Tetragonal In3AlBi4 from first principles

This crystal was built from In3AlSb4 (P-4m2; itself made from InSb by substitution) by replacing Sb by Bi.

How was it computed?
r2SCAN: meta-GGA DFT (our DFT code), gave the structure
PBEsol: plane-wave DFT (our DFT code), relaxed for itself

Computing times, on virtual CPUs of a shared AMD EPYC server
Method | k-points | One run
r2SCAN (our DFT code) | 6×6×2 | 58 s on 1 CPU
PBEsol (our DFT code) | 6×6×2 | 37 s on 1 CPU
TASK (GPAW) | 6×6×2 | not given
r2SCAN+D4+SOC (our DFT code) | 6×6×2 | 98 s on 2 CPUs
B1WC (VASP) | 3×3×1 | not given
HSE06 (VASP) | 3×3×1 | not given
One run is the wall time to compute the 8-atom cell from scratch, at fixed geometry with those k-points, plus any analysis of its bands, orbitals and charges, which differs between methods.

For the thermal conductivity, force constants were fitted to randomly displaced supercells, with k-meshes of their own, for the phonons' Boltzmann equation with three-phonon, four-phonon and isotope scattering. The crystal is perfect, ordered and at its 0 K volume, and conduction and scattering by electrons are left out. With r2SCAN or PBEsol, half of about 90 measured crystals came within a fifth and nine in ten within a factor of 2, not counting the softest and most anharmonic, for which no value is given. Where a gap was too narrow for Born charges, long-range dipole forces are left out, which in tests changed a value by up to about 10%. A random alloy can conduct several times less than an ordered one, and tens of times less if its masses differ widely. A learned potential lacks long-range dipole forces, and is typically 10 to 25% from DFT. A review of the runs doubts the band gap from B1WC (VASP), as the run may have ended in a false, metastable or unconverged electronic or spin state. A review of the runs doubts the band gap from B1WC (VASP), as the k-mesh, or the interpolation on it, may be too coarse.

Where are the atoms?
The crystal is tetragonal (P-4m2). Its primitive cell in fractional coordinates:
a, b, c = 4.714, 4.714, 13.288 Å; α, β, γ = 90°, 90°, 90°
Al 0 0 0.5
In 0 0 0
In 0.5 0.5 0.7427
In 0.5 0.5 0.2573
Bi 0.5 0 0.6131
Bi 0 0.5 0.3869
Bi 0.5 0 0.1287
Bi 0 0.5 0.8713

What is known of its stability?
At 0 K, r2SCAN finds no imaginary vibration at the zone centre.

What does the calculation predict?
Method | Formation energy (eV/atom) | Volume per atom (Å³) | Mean lattice thermal conductivity at 300 K (W/(m K)) | Bulk modulus (GPa)
r2SCAN | −0.053 | 36.91 | 5.9 | n/a
PBEsol | 0.077 | 36.41 | 3.6 | 37

It has no band gap in r2SCAN. The hybrid B1WC in the program VASP disagrees on the band gap, giving 0.41 eV. The hybrid HSE06 in our DFT code has no result, as its electronic state failed the program's own checks.